Relaxed structures: GeBi2Te4

In GeBi2Te4, every Ge atom was replaced by Sn or Pb. Each began in the structure of GeBi2Te4, and the atoms and the lattice relaxed within its symmetry.

SnBi2Te4 (I-4m2), unstable to distortion according to a learned potential, relaxed in PBE (Quantum ESPRESSO):
{"group": "I-4m2", "cell": {"a": 6.327, "c": 12.583}, "sites": [["Bi", "2b", 0, 0, 0.5], ["Bi", "2d", 0, 0.5, 0.75], ["Sn", "2a", 0, 0, 0], ["Te", "4e", 0, 0, 0.2503], ["Te", "4f", 0, 0.5, 0.0006]]}

SnBi2Te4 (I-4m2), held on the lattice of GeBi2Te4, relaxed in PBE (Quantum ESPRESSO):
{"group": "I-4m2", "cell": {"a": 6.238, "c": 12.279}, "sites": [["Bi", "2b", 0, 0, 0.5], ["Bi", "2d", 0, 0.5, 0.75], ["Sn", "2a", 0, 0, 0], ["Te", "4e", 0, 0, 0.2489], ["Te", "4f", 0, 0.5, 0.0067]]}
